Relaxed structures: CoSi2

One point defect at a time was put into CoSi2: Si vacancy; Si interstitial. The perfect cell has 48 atoms. Its lattice was held, and the atoms relaxed.

A neutral Si vacancy in CoSi2 (Fm-3m), 48-atom cell, relaxed in LDA (VASP):
{"group": "I-43m", "cell": {"a": 10.572}, "sites": [["Co", "8c", 0.1191, 0.1191, 0.8809], ["Co", "24g", 0.1235, 0.3728, 0.6272], ["Si", "6b", 0, 0, 0.5], ["Si", "8c", 0.2453, 0.2453, 0.7547], ["Si", "12d", 0, 0.25, 0.5], ["Si", "12e", 0, 0, 0.2531], ["Si", "24g", 0.0017, 0.2481, 0.2481]]}

A neutral Si interstitial in CoSi2 (Fm-3m), 48-atom cell, relaxed in LDA (VASP):
{"group": "I4mm", "cell": {"a": 10.572, "c": 10.572}, "sites": [["Co", "2a", 0, 0, 0.057], ["Co", "2a", 0, 0, 0.7496], ["Co", "4b", 0, 0.5, 0.2551], ["Co", "8c", 0.2495, 0.2495, 0.7555], ["Co", "8d", 0, 0.2434, 0.0029], ["Co", "8d", 0, 0.2522, 0.5046], ["Si", "2a", 0, 0, 0.2631], ["Si", "8c", 0.1251, 0.1251, 0.6289], ["Si", "8c", 0.1254, 0.1254, 0.8721], ["Si", "8c", 0.1333, 0.1333, 0.3875], ["Si", "8c", 0.1425, 0.1425, 0.1221], ["Si", "16e", 0.1226, 0.3744, 0.8797], ["Si", "16e", 0.1231, 0.3764, 0.6297]]}
